Relaxed structures: InAs

In InAs, one In atom in 18 was replaced by Ga, Ge or Cd. All runs used one cell of 36 atoms, in which the atoms and the lattice relaxed.

InAs (P63mc), relaxed in B3LYP:
{"group": "P6_3mc", "cell": {"a": 4.38, "c": 7.19}, "sites": [["As", "2b", "1/3", "2/3", 0.1245], ["In", "2b", "1/3", "2/3", 0.5001]]}

Ga substituting for In in InAs (P63mc), 1 in 18, relaxed in r2SCAN:
{"group": "R3m", "cell": {"a": 12.877, "c": 21.158}, "sites": [["As", "3a", 0, 0, 0.014], ["As", "3a", 0, 0, 0.3466], ["As", "3a", 0, 0, 0.6737], ["As", "9b", 0.2108, 0.1054, 0.5166], ["As", "9b", 0.2213, 0.1107, 0.8459], ["As", "9b", 0.2219, 0.4438, 0.8474], ["As", "18c", 0.0012, 0.3337, 0.0143], ["Ga", "3a", 0, 0, 0.5557], ["In", "3a", 0, 0, 0.2218], ["In", "3a", 0, 0, 0.8893], ["In", "9b", 0.2201, 0.11, 0.3909], ["In", "9b", 0.2204, 0.1102, 0.7205], ["In", "9b", 0.2221, 0.4442, 0.7225], ["In", "18c", 0.0007, 0.3319, 0.5557]]}

Ga substituting for In in InAs (P63mc), 1 in 18, relaxed in PBEsol:
{"group": "R3m", "cell": {"a": 12.838, "c": 21.118}, "sites": [["As", "3a", 0, 0, 0.007], ["As", "3a", 0, 0, 0.3473], ["As", "3a", 0, 0, 0.6798], ["As", "9b", 0.2111, 0.1056, 0.8499], ["As", "9b", 0.2213, 0.1106, 0.1792], ["As", "9b", 0.2219, 0.4438, 0.1806], ["As", "18c", 0.0012, 0.3337, 0.3475], ["Ga", "3a", 0, 0, 0.889], ["In", "3a", 0, 0, 0.2228], ["In", "3a", 0, 0, 0.5552], ["In", "9b", 0.2201, 0.11, 0.7245], ["In", "9b", 0.2203, 0.1102, 0.0539], ["In", "9b", 0.2221, 0.4442, 0.0559], ["In", "18c", 0.0006, 0.332, 0.8891]]}

Ga substituting for In in InAs (P63mc), 1 in 18, relaxed in r2SCAN+rVV10:
{"group": "R3m", "cell": {"a": 12.819, "c": 21.072}, "sites": [["As", "3a", 0, 0, 0.014], ["As", "3a", 0, 0, 0.3465], ["As", "3a", 0, 0, 0.6736], ["As", "9b", 0.2108, 0.1054, 0.5166], ["As", "9b", 0.2213, 0.1106, 0.8459], ["As", "9b", 0.2219, 0.4438, 0.8473], ["As", "18c", 0.0012, 0.3337, 0.0142], ["Ga", "3a", 0, 0, 0.5557], ["In", "3a", 0, 0, 0.2218], ["In", "3a", 0, 0, 0.8894], ["In", "9b", 0.2201, 0.11, 0.391], ["In", "9b", 0.2203, 0.1101, 0.7205], ["In", "9b", 0.2221, 0.4442, 0.7225], ["In", "18c", 0.0006, 0.3319, 0.5557]]}

Ga substituting for In in InAs (P63mc), 1 in 18, relaxed in HSE06:
{"group": "R3m", "cell": {"a": 12.883, "c": 21.156}, "sites": [["As", "3a", 0, 0, 0.0141], ["As", "3a", 0, 0, 0.3467], ["As", "3a", 0, 0, 0.674], ["As", "9b", 0.2114, 0.1057, 0.5164], ["As", "9b", 0.2213, 0.1107, 0.846], ["As", "9b", 0.2219, 0.4439, 0.8474], ["As", "18c", 0.0011, 0.3336, 0.0143], ["Ga", "3a", 0, 0, 0.5556], ["In", "3a", 0, 0, 0.2219], ["In", "3a", 0, 0, 0.8893], ["In", "9b", 0.2202, 0.1101, 0.3908], ["In", "9b", 0.2205, 0.1102, 0.7205], ["In", "9b", 0.2221, 0.4443, 0.7225], ["In", "18c", 0.0007, 0.332, 0.5557]]}

Ga substituting for In in InAs (P63mc), 1 in 18, relaxed in B3LYP:
{"group": "R3m", "cell": {"a": 13.085, "c": 21.49}, "sites": [["As", "3a", 0, 0, 0.0142], ["As", "3a", 0, 0, 0.3468], ["As", "3a", 0, 0, 0.6745], ["As", "9b", 0.2116, 0.1058, 0.5164], ["As", "9b", 0.2214, 0.1107, 0.8462], ["As", "9b", 0.222, 0.4439, 0.8476], ["As", "18c", 0.0009, 0.3336, 0.0144], ["Ga", "3a", 0, 0, 0.5555], ["In", "3a", 0, 0, 0.2217], ["In", "3a", 0, 0, 0.889], ["In", "9b", 0.2202, 0.1101, 0.3904], ["In", "9b", 0.2207, 0.1104, 0.7205], ["In", "9b", 0.2222, 0.4444, 0.7224], ["In", "18c", 0.0007, 0.332, 0.5556]]}

Ge substituting for In in InAs (P63mc), 1 in 18, relaxed in r2SCAN:
{"group": "R3m", "cell": {"a": 12.949, "c": 21.119}, "sites": [["As", "3a", 0, 0, 0.014], ["As", "3a", 0, 0, 0.3476], ["As", "3a", 0, 0, 0.6744], ["As", "9b", 0.2145, 0.1072, 0.5169], ["As", "9b", 0.2209, 0.1104, 0.8456], ["As", "9b", 0.222, 0.111, 0.1812], ["As", "18c", 0.0005, 0.3347, 0.6813], ["Ge", "3a", 0, 0, 0.5544], ["In", "3a", 0, 0, 0.2225], ["In", "3a", 0, 0, 0.8889], ["In", "9b", 0.2206, 0.1103, 0.3901], ["In", "9b", 0.2216, 0.1108, 0.056], ["In", "9b", 0.2221, 0.1111, 0.7196], ["In", "18c", 0.0018, 0.3341, 0.5558]]}

Ge substituting for In in InAs (P63mc), 1 in 18, relaxed in PBEsol:
{"group": "R3m", "cell": {"a": 12.904, "c": 21.018}, "sites": [["As", "3a", 0, 0, 0.0142], ["As", "3a", 0, 0, 0.3477], ["As", "3a", 0, 0, 0.6742], ["As", "9b", 0.2144, 0.1072, 0.517], ["As", "9b", 0.2207, 0.1103, 0.8454], ["As", "9b", 0.222, 0.111, 0.1814], ["As", "18c", 0.0006, 0.3349, 0.6814], ["Ge", "3a", 0, 0, 0.5542], ["In", "3a", 0, 0, 0.2224], ["In", "3a", 0, 0, 0.889], ["In", "9b", 0.2205, 0.1102, 0.3902], ["In", "9b", 0.2216, 0.1108, 0.0561], ["In", "9b", 0.2222, 0.1111, 0.7193], ["In", "18c", 0.002, 0.3342, 0.5557]]}

Ge substituting for In in InAs (P63mc), 1 in 18, relaxed in r2SCAN+rVV10:
{"group": "R3m", "cell": {"a": 12.89, "c": 21.03}, "sites": [["As", "3a", 0, 0, 0.014], ["As", "3a", 0, 0, 0.3477], ["As", "3a", 0, 0, 0.6742], ["As", "9b", 0.2144, 0.1072, 0.517], ["As", "9b", 0.2208, 0.1104, 0.8454], ["As", "9b", 0.222, 0.111, 0.1813], ["As", "18c", 0.0005, 0.3348, 0.6813], ["Ge", "3a", 0, 0, 0.5543], ["In", "3a", 0, 0, 0.2226], ["In", "3a", 0, 0, 0.8889], ["In", "9b", 0.2206, 0.1103, 0.3903], ["In", "9b", 0.2216, 0.1108, 0.0561], ["In", "9b", 0.222, 0.111, 0.7195], ["In", "18c", 0.0018, 0.3341, 0.5558]]}

Ge substituting for In in InAs (P63mc), 1 in 18, relaxed in HSE06:
{"group": "R3m", "cell": {"a": 12.938, "c": 21.144}, "sites": [["As", "3a", 0, 0, 0.0085], ["As", "3a", 0, 0, 0.3471], ["As", "3a", 0, 0, 0.6809], ["As", "9b", 0.2154, 0.1077, 0.8499], ["As", "9b", 0.2214, 0.1107, 0.1794], ["As", "9b", 0.222, 0.111, 0.5143], ["As", "18c", 0.0003, 0.3344, 0.0143], ["Ge", "3a", 0, 0, 0.8879], ["In", "3a", 0, 0, 0.222], ["In", "3a", 0, 0, 0.5557], ["In", "9b", 0.2211, 0.1105, 0.7236], ["In", "9b", 0.2217, 0.1109, 0.3893], ["In", "9b", 0.222, 0.111, 0.0537], ["In", "18c", 0.001, 0.3336, 0.889]]}

Cd substituting for In in InAs (P63mc), 1 in 18, relaxed in r2SCAN:
{"group": "R3m", "cell": {"a": 12.919, "c": 21.241}, "sites": [["As", "3a", 0, 0, 0.0139], ["As", "3a", 0, 0, 0.3474], ["As", "3a", 0, 0, 0.6805], ["As", "9b", 0.2211, 0.1105, 0.5134], ["As", "9b", 0.2217, 0.4434, 0.5147], ["As", "9b", 0.2221, 0.4443, 0.8469], ["As", "18c", 0.001, 0.3337, 0.3468], ["Cd", "3a", 0, 0, 0.5566], ["In", "3a", 0, 0, 0.2225], ["In", "3a", 0, 0, 0.889], ["In", "9b", 0.22, 0.11, 0.7233], ["In", "9b", 0.2217, 0.4433, 0.0564], ["In", "9b", 0.2219, 0.4438, 0.722], ["In", "18c", 0.0024, 0.3338, 0.2219]]}

Cd substituting for In in InAs (P63mc), 1 in 18, relaxed in PBEsol:
{"group": "R3m", "cell": {"a": 12.869, "c": 21.207}, "sites": [["As", "3a", 0, 0, 0.0138], ["As", "3a", 0, 0, 0.3473], ["As", "3a", 0, 0, 0.6797], ["As", "9b", 0.2201, 0.11, 0.5134], ["As", "9b", 0.2217, 0.4435, 0.5146], ["As", "9b", 0.2222, 0.4444, 0.8468], ["As", "18c", 0.0011, 0.3338, 0.3468], ["Cd", "3a", 0, 0, 0.5566], ["In", "3a", 0, 0, 0.2226], ["In", "3a", 0, 0, 0.8892], ["In", "9b", 0.22, 0.11, 0.7234], ["In", "9b", 0.2217, 0.4434, 0.0565], ["In", "9b", 0.2219, 0.4439, 0.722], ["In", "18c", 0.0023, 0.3339, 0.222]]}

Cd substituting for In in InAs (P63mc), 1 in 18, relaxed in r2SCAN+rVV10:
{"group": "R3m", "cell": {"a": 12.858, "c": 21.155}, "sites": [["As", "3a", 0, 0, 0.0138], ["As", "3a", 0, 0, 0.3473], ["As", "3a", 0, 0, 0.6805], ["As", "9b", 0.2207, 0.1104, 0.5134], ["As", "9b", 0.2217, 0.4434, 0.5147], ["As", "9b", 0.2221, 0.4442, 0.8469], ["As", "18c", 0.001, 0.3337, 0.3468], ["Cd", "3a", 0, 0, 0.5567], ["In", "3a", 0, 0, 0.2224], ["In", "3a", 0, 0, 0.889], ["In", "9b", 0.2201, 0.11, 0.7234], ["In", "9b", 0.2217, 0.4434, 0.0564], ["In", "9b", 0.2219, 0.4438, 0.722], ["In", "18c", 0.0025, 0.3339, 0.2219]]}

Cd substituting for In in InAs (P63mc), 1 in 18, relaxed in HSE06:
{"group": "R3m", "cell": {"a": 12.92, "c": 21.267}, "sites": [["As", "3a", 0, 0, 0.014], ["As", "3a", 0, 0, 0.3471], ["As", "3a", 0, 0, 0.6806], ["As", "9b", 0.2214, 0.1107, 0.8466], ["As", "9b", 0.2217, 0.4435, 0.8481], ["As", "9b", 0.2221, 0.4443, 0.1802], ["As", "18c", 0.0011, 0.3337, 0.6801], ["Cd", "3a", 0, 0, 0.8899], ["In", "3a", 0, 0, 0.2224], ["In", "3a", 0, 0, 0.5558], ["In", "9b", 0.2199, 0.11, 0.0568], ["In", "9b", 0.2216, 0.4432, 0.3897], ["In", "9b", 0.2219, 0.4437, 0.0554], ["In", "18c", 0.0025, 0.3338, 0.5553]]}
